Relaxed structures: HfFe4Ge6

Films of HfFe4Ge6 with (001) faces were cut to different thicknesses. Each has the bulk's composition, and bare surfaces. Indices refer to the conventional cell of the ordered crystal (I-42m). The in-plane lattice was held at the bulk's, and all atoms relaxed.

The (001) surface of HfFe4Ge6 (I-42m), 4.3 Å film, spin-polarized, relaxed in r2SCAN:
11
Lattice="6.071 0 0 0 6.071 0 0 0 16.5667" pbc="T T F"
Ge 1.519 1.519 6.643
Ge 4.552 4.552 6.643
Fe 5.237 0.834 7.353
Fe 0.834 5.237 7.353
Ge 3.036 0 8.283
Ge 0 3.036 8.283
Hf 3.036 3.036 8.283
Fe 0.834 0.834 9.213
Fe 5.237 5.237 9.213
Ge 4.552 1.519 9.924
Ge 1.519 4.552 9.924

The (001) surface of HfFe4Ge6 (I-42m), 4.3 Å film, spin-polarized, relaxed in PBEsol:
11
Lattice="6.0487 0 0 0 6.0487 0 0 0 16.5667" pbc="T T F"
Ge 1.468 1.468 6.674
Ge 4.581 4.581 6.674
Fe 5.201 0.848 7.382
Fe 0.848 5.201 7.382
Ge 3.024 0 8.283
Ge 0 3.024 8.283
Hf 3.024 3.024 8.283
Fe 0.848 0.848 9.185
Fe 5.201 5.201 9.185
Ge 4.581 1.468 9.893
Ge 1.468 4.581 9.893

The (001) surface of HfFe4Ge6 (I-42m), 13.0 Å film, relaxed in r2SCAN:
33
Lattice="6.071 0 0 0 6.071 0 0 0 25.2049" pbc="T T F"
Ge 1.201 1.201 6.537
Ge 4.87 4.87 6.537
Fe 5.05 1.021 7.595
Fe 1.021 5.05 7.595
Ge 3.036 0 8.149
Ge 0 3.036 8.149
Hf 3.036 3.036 8.486
Fe 1.007 1.007 8.995
Fe 5.064 5.064 8.995
Ge 4.961 1.11 10.03
Ge 1.11 4.961 10.03
Ge 1.901 1.901 10.875
Ge 4.17 4.17 10.875
Fe 4.072 1.999 11.899
Fe 1.999 4.072 11.899
Hf 0 0 12.602
Ge 3.036 0 12.602
Ge 0 3.036 12.602
Fe 1.999 1.999 13.306
Fe 4.072 4.072 13.306
Ge 4.17 1.901 14.33
Ge 1.901 4.17 14.33
Ge 1.11 1.11 15.175
Ge 4.961 4.961 15.175
Fe 5.064 1.007 16.21
Fe 1.007 5.064 16.21
Hf 3.036 3.036 16.719
Ge 3.036 0 17.056
Ge 0 3.036 17.056
Fe 1.021 1.021 17.61
Fe 5.05 5.05 17.61
Ge 4.87 1.201 18.668
Ge 1.201 4.87 18.668

The (001) surface of HfFe4Ge6 (I-42m), 13.0 Å film, relaxed in PBEsol:
33
Lattice="6.0487 0 0 0 6.0487 0 0 0 25.2049" pbc="T T F"
Ge 1.179 1.179 6.53
Ge 4.87 4.87 6.53
Fe 5.019 1.03 7.603
Fe 1.03 5.019 7.603
Ge 3.024 0 8.168
Ge 0 3.024 8.168
Hf 3.024 3.024 8.493
Fe 1.004 1.004 8.984
Fe 5.045 5.045 8.984
Ge 4.944 1.105 10.042
Ge 1.105 4.944 10.042
Ge 1.891 1.891 10.87
Ge 4.158 4.158 10.87
Fe 4.056 1.993 11.905
Fe 1.993 4.056 11.905
Hf 0 0 12.602
Ge 3.024 0 12.602
Ge 0 3.024 12.602
Fe 1.993 1.993 13.299
Fe 4.056 4.056 13.299
Ge 4.158 1.891 14.335
Ge 1.891 4.158 14.335
Ge 1.105 1.105 15.163
Ge 4.944 4.944 15.163
Fe 5.045 1.004 16.221
Fe 1.004 5.045 16.221
Hf 3.024 3.024 16.712
Ge 3.024 0 17.037
Ge 0 3.024 17.037
Fe 1.03 1.03 17.602
Fe 5.019 5.019 17.602
Ge 4.87 1.179 18.675
Ge 1.179 4.87 18.675
